Relaxed structures: AgSbTe2

In AgSbTe2, every Ag atom was replaced by Li, Na or Tl. Each began in the structure of AgSbTe2, and the atoms and the lattice relaxed within its symmetry.

AgSbTe2 (R-3m), relaxed in LDA (Quantum ESPRESSO):
{"group": "R-3m", "cell": {"a": 4.242, "c": 20.218}, "sites": [["Ag", "3b", 0, 0, 0.5], ["Sb", "3a", 0, 0, 0], ["Te", "6c", 0, 0, 0.2435]]}

AgSbTe2 (R-3m), relaxed in rSCAN (VASP):
{"group": "R-3m", "cell": {"a": 4.343, "c": 20.861}, "sites": [["Ag", "3b", 0, 0, 0.5], ["Sb", "3a", 0, 0, 0], ["Te", "6c", 0, 0, 0.2463]]}

LiSbTe2 (R-3m), relaxed in LDA (Quantum ESPRESSO):
{"group": "R-3m", "cell": {"a": 4.236, "c": 20.465}, "sites": [["Li", "3b", 0, 0, 0.5], ["Sb", "3a", 0, 0, 0], ["Te", "6c", 0, 0, 0.2454]]}

NaSbTe2 (R-3m), relaxed in PBEsol (VASP):
{"group": "R-3m", "cell": {"a": 4.356, "c": 22.59}, "sites": [["Na", "3b", 0, 0, 0.5], ["Sb", "3a", 0, 0, 0], ["Te", "6c", 0, 0, 0.2562]]}

NaSbTe2 (R-3m), relaxed in LDA (Quantum ESPRESSO):
{"group": "R-3m", "cell": {"a": 4.317, "c": 22.129}, "sites": [["Na", "3b", 0, 0, 0.5], ["Sb", "3a", 0, 0, 0], ["Te", "6c", 0, 0, 0.2548]]}

TlSbTe2 (R-3m), relaxed in rSCAN (VASP):
{"group": "R-3m", "cell": {"a": 4.474, "c": 23.734}, "sites": [["Sb", "3a", 0, 0, 0], ["Te", "6c", 0, 0, 0.2608], ["Tl", "3b", 0, 0, 0.5]]}

NaSbTe2 (R-3m), held on the lattice of AgSbTe2, relaxed in PBEsol (VASP):
{"group": "R-3m", "cell": {"a": 4.282, "c": 20.372}, "sites": [["Na", "3b", 0, 0, 0.5], ["Sb", "3a", 0, 0, 0], ["Te", "6c", 0, 0, 0.2504]]}

NaSbTe2 (R-3m), held on the lattice of AgSbTe2, relaxed in LDA (Quantum ESPRESSO):
{"group": "R-3m", "cell": {"a": 4.242, "c": 20.218}, "sites": [["Na", "3b", 0, 0, 0.5], ["Sb", "3a", 0, 0, 0], ["Te", "6c", 0, 0, 0.2495]]}

NaSbTe2 (R-3m), held on the lattice of AgSbTe2, relaxed in rSCAN (VASP):
{"group": "R-3m", "cell": {"a": 4.343, "c": 20.863}, "sites": [["Na", "3b", 0, 0, 0.5], ["Sb", "3a", 0, 0, 0], ["Te", "6c", 0, 0, 0.2513]]}
